Relaxed structures: Hf2PdSi2

Hydrostatic pressure was applied to Hf2PdSi2. The atoms and the lattice relaxed at each pressure.

Hf2PdSi2 (Immm), relaxed in LDA (GPAW):
{"group": "Immm", "cell": {"a": 3.754, "b": 5.305, "c": 7.982}, "sites": [["Hf", "4i", 0, 0, 0.2958], ["Pd", "2b", 0, 0.5, 0.5], ["Si", "4g", 0, 0.2807, 0]]}

Hf2PdSi2 (Immm), relaxed in r2SCAN+D3(BJ) (our DFT code):
{"group": "Immm", "cell": {"a": 3.774, "b": 5.346, "c": 8.051}, "sites": [["Hf", "4i", 0, 0, 0.2961], ["Pd", "2b", 0, 0.5, 0.5], ["Si", "4g", 0, 0.2815, 0]]}

Hf2PdSi2 (Immm), relaxed in r2SCAN-L (VASP):
{"group": "Immm", "cell": {"a": 3.805, "b": 5.394, "c": 8.05}, "sites": [["Hf", "4i", 0, 0, 0.2959], ["Pd", "2b", 0, 0.5, 0.5], ["Si", "4g", 0, 0.2834, 0]]}

Hf2PdSi2 (Immm), relaxed in HSEsol (our DFT code):
{"group": "Immm", "cell": {"a": 3.761, "b": 5.341, "c": 8.057}, "sites": [["Hf", "4i", 0, 0, 0.2962], ["Pd", "2b", 0, 0.5, 0.5], ["Si", "4g", 0, 0.2806, 0]]}

Hf2PdSi2 (Immm), at 1.5 GPa, relaxed in r2SCAN (our DFT code):
{"group": "Immm", "cell": {"a": 3.781, "b": 5.355, "c": 8.066}, "sites": [["Hf", "4i", 0, 0, 0.2961], ["Pd", "2b", 0, 0.5, 0.5], ["Si", "4g", 0, 0.2814, 0]]}

Hf2PdSi2 (Immm), at 1.5 GPa, relaxed in PBEsol (our DFT code):
{"group": "Immm", "cell": {"a": 3.767, "b": 5.326, "c": 8.021}, "sites": [["Hf", "4i", 0, 0, 0.2959], ["Pd", "2b", 0, 0.5, 0.5], ["Si", "4g", 0, 0.2808, 0]]}

Hf2PdSi2 (Immm), at 1.5 GPa, relaxed in LDA (GPAW):
{"group": "Immm", "cell": {"a": 3.745, "b": 5.291, "c": 7.96}, "sites": [["Hf", "4i", 0, 0, 0.2957], ["Pd", "2b", 0, 0.5, 0.5], ["Si", "4g", 0, 0.2808, 0]]}

Hf2PdSi2 (Immm), at 1.5 GPa, relaxed in r2SCAN+D3(BJ) (our DFT code):
{"group": "Immm", "cell": {"a": 3.764, "b": 5.331, "c": 8.028}, "sites": [["Hf", "4i", 0, 0, 0.296], ["Pd", "2b", 0, 0.5, 0.5], ["Si", "4g", 0, 0.2815, 0]]}

Hf2PdSi2 (Immm), at 1.5 GPa, relaxed in r2SCAN-L (VASP):
{"group": "Immm", "cell": {"a": 3.794, "b": 5.377, "c": 8.027}, "sites": [["Hf", "4i", 0, 0, 0.2958], ["Pd", "2b", 0, 0.5, 0.5], ["Si", "4g", 0, 0.2834, 0]]}

Hf2PdSi2 (Immm), at 1.5 GPa, relaxed in HSE06 (our DFT code):
{"group": "Immm", "cell": {"a": 3.778, "b": 5.366, "c": 8.083}, "sites": [["Hf", "4i", 0, 0, 0.2962], ["Pd", "2b", 0, 0.5, 0.5], ["Si", "4g", 0, 0.2811, 0]]}

Hf2PdSi2 (Immm), at 1.5 GPa, relaxed in HSEsol (our DFT code):
{"group": "Immm", "cell": {"a": 3.751, "b": 5.327, "c": 8.035}, "sites": [["Hf", "4i", 0, 0, 0.2961], ["Pd", "2b", 0, 0.5, 0.5], ["Si", "4g", 0, 0.2807, 0]]}

Hf2PdSi2 (Immm), at 3 GPa, relaxed in r2SCAN (our DFT code):
{"group": "Immm", "cell": {"a": 3.771, "b": 5.341, "c": 8.043}, "sites": [["Hf", "4i", 0, 0, 0.296], ["Pd", "2b", 0, 0.5, 0.5], ["Si", "4g", 0, 0.2815, 0]]}

Hf2PdSi2 (Immm), at 3 GPa, relaxed in PBEsol (our DFT code):
{"group": "Immm", "cell": {"a": 3.757, "b": 5.311, "c": 7.998}, "sites": [["Hf", "4i", 0, 0, 0.2959], ["Pd", "2b", 0, 0.5, 0.5], ["Si", "4g", 0, 0.2809, 0]]}

Hf2PdSi2 (Immm), at 3 GPa, relaxed in LDA (GPAW):
{"group": "Immm", "cell": {"a": 3.735, "b": 5.277, "c": 7.938}, "sites": [["Hf", "4i", 0, 0, 0.2956], ["Pd", "2b", 0, 0.5, 0.5], ["Si", "4g", 0, 0.2809, 0]]}

Hf2PdSi2 (Immm), at 3 GPa, relaxed in r2SCAN+D3(BJ) (our DFT code):
{"group": "Immm", "cell": {"a": 3.754, "b": 5.317, "c": 8.006}, "sites": [["Hf", "4i", 0, 0, 0.2959], ["Pd", "2b", 0, 0.5, 0.5], ["Si", "4g", 0, 0.2816, 0]]}

Hf2PdSi2 (Immm), at 3 GPa, relaxed in r2SCAN-L (VASP):
{"group": "Immm", "cell": {"a": 3.784, "b": 5.361, "c": 8.005}, "sites": [["Hf", "4i", 0, 0, 0.2958], ["Pd", "2b", 0, 0.5, 0.5], ["Si", "4g", 0, 0.2834, 0]]}

Hf2PdSi2 (Immm), at 3 GPa, relaxed in HSE06 (our DFT code):
{"group": "Immm", "cell": {"a": 3.768, "b": 5.351, "c": 8.061}, "sites": [["Hf", "4i", 0, 0, 0.2961], ["Pd", "2b", 0, 0.5, 0.5], ["Si", "4g", 0, 0.2811, 0]]}

Hf2PdSi2 (Immm), at 3 GPa, relaxed in HSEsol (our DFT code):
{"group": "Immm", "cell": {"a": 3.741, "b": 5.313, "c": 8.013}, "sites": [["Hf", "4i", 0, 0, 0.296], ["Pd", "2b", 0, 0.5, 0.5], ["Si", "4g", 0, 0.2808, 0]]}

Hf2PdSi2 (Immm), at 4.5 GPa, relaxed in r2SCAN (our DFT code):
{"group": "Immm", "cell": {"a": 3.762, "b": 5.326, "c": 8.021}, "sites": [["Hf", "4i", 0, 0, 0.296], ["Pd", "2b", 0, 0.5, 0.5], ["Si", "4g", 0, 0.2815, 0]]}

Hf2PdSi2 (Immm), at 4.5 GPa, relaxed in PBEsol (our DFT code):
{"group": "Immm", "cell": {"a": 3.748, "b": 5.297, "c": 7.977}, "sites": [["Hf", "4i", 0, 0, 0.2958], ["Pd", "2b", 0, 0.5, 0.5], ["Si", "4g", 0, 0.281, 0]]}

Hf2PdSi2 (Immm), at 4.5 GPa, relaxed in LDA (GPAW):
{"group": "Immm", "cell": {"a": 3.726, "b": 5.264, "c": 7.918}, "sites": [["Hf", "4i", 0, 0, 0.2955], ["Pd", "2b", 0, 0.5, 0.5], ["Si", "4g", 0, 0.2809, 0]]}

Hf2PdSi2 (Immm), at 4.5 GPa, relaxed in r2SCAN+D3(BJ) (our DFT code):
{"group": "Immm", "cell": {"a": 3.745, "b": 5.303, "c": 7.986}, "sites": [["Hf", "4i", 0, 0, 0.2959], ["Pd", "2b", 0, 0.5, 0.5], ["Si", "4g", 0, 0.2816, 0]]}

Hf2PdSi2 (Immm), at 4.5 GPa, relaxed in r2SCAN-L (VASP):
{"group": "Immm", "cell": {"a": 3.774, "b": 5.346, "c": 7.984}, "sites": [["Hf", "4i", 0, 0, 0.2957], ["Pd", "2b", 0, 0.5, 0.5], ["Si", "4g", 0, 0.2834, 0]]}

Hf2PdSi2 (Immm), at 4.5 GPa, relaxed in HSE06 (our DFT code):
{"group": "Immm", "cell": {"a": 3.758, "b": 5.336, "c": 8.039}, "sites": [["Hf", "4i", 0, 0, 0.296], ["Pd", "2b", 0, 0.5, 0.5], ["Si", "4g", 0, 0.2812, 0]]}

Hf2PdSi2 (Immm), at 4.5 GPa, relaxed in HSEsol (our DFT code):
{"group": "Immm", "cell": {"a": 3.731, "b": 5.299, "c": 7.993}, "sites": [["Hf", "4i", 0, 0, 0.2959], ["Pd", "2b", 0, 0.5, 0.5], ["Si", "4g", 0, 0.2809, 0]]}
